Crystal record: Ag2AlGaCl2Br6 (P1)

This crystal was modelled from CuGaClBr3 (P1) by replacing Cu by Ag, then replacing 50% of the Ga by Al in an ordered pattern.

Method
We optimised the atoms and lattice with plane-wave HSE06 in VASP. For comparison we relaxed it with r2SCAN (VASP) and the machine-learned potential PET-OMat-S.

Computing times, on virtual CPUs of a shared AMD EPYC server
Method | k-points | One run
HSE06 (VASP) | 3×3×2 | 9.4 min on 16 CPUs
r2SCAN (VASP) | 4×4×3 | 4.4 min on 4 CPUs
HSEsol (VASP) | 2×2×2 | 2 min on 16 CPUs
PET-OMat-S | n/a | under 1 s on 1 CPU
One run is the wall time to compute the 12-atom cell from scratch, at fixed geometry with those k-points, plus any analysis of its bands, orbitals and charges, which differs between methods. Semilocal runs correct the energies, forces and stresses of HSE06 (VASP) for a coarse k-mesh, and a single run's time leaves them out.

The formation energy's elemental references include the Br2 molecule. The HSE06 k-mesh is coarse, which can put its gap about 0.05 eV off. A review of the runs doubts the volume per atom from HSE06 (VASP), as the cell may not be fully relaxed.

Structure
data_Ag2AlGaCl2Br6
_symmetry_space_group_name_H-M 'P1'
_symmetry_Int_Tables_number 1
_cell_length_a 6.927
_cell_length_b 7.043
_cell_length_c 8.761
_cell_angle_alpha 90.25
_cell_angle_beta 90.83
_cell_angle_gamma 100.81
loop_
_atom_site_label
_atom_site_fract_x
_atom_site_fract_y
_atom_site_fract_z
Cl1 0.6779 0.4208 0.7479
Cl2 0.1722 0.9207 0.2484
Ag1 0.9925 0.0034 0.9914
Ag2 0.4908 0.506 0.4922
Al1 0.9925 0.4991 0.7469
Ga1 0.4938 0.0019 0.2471
Br1 0.1204 0.3911 0.9685
Br2 0.6225 0.8923 0.472
Br3 0.5967 0.3378 0.2341
Br4 0.0961 0.8305 0.734
Br5 0.605 0.8604 0.0303
Br6 0.1045 0.3602 0.5335

Properties
Property | HSE06 | r2SCAN | PET-OMat-S
Band gap (eV) | 4.43 | 3.48 | n/a
Formation energy (eV/atom) | −1.054 | −1.098 | −1.033
Volume per atom (Å³) | 34.98 | 31.91 | 35.82
Bulk modulus (GPa) | n/a | n/a | 5

In HSE06 the gap is indirect.

Stability
At 0 K, PET-OMat-S finds no imaginary vibration in a supercell of 24 atoms.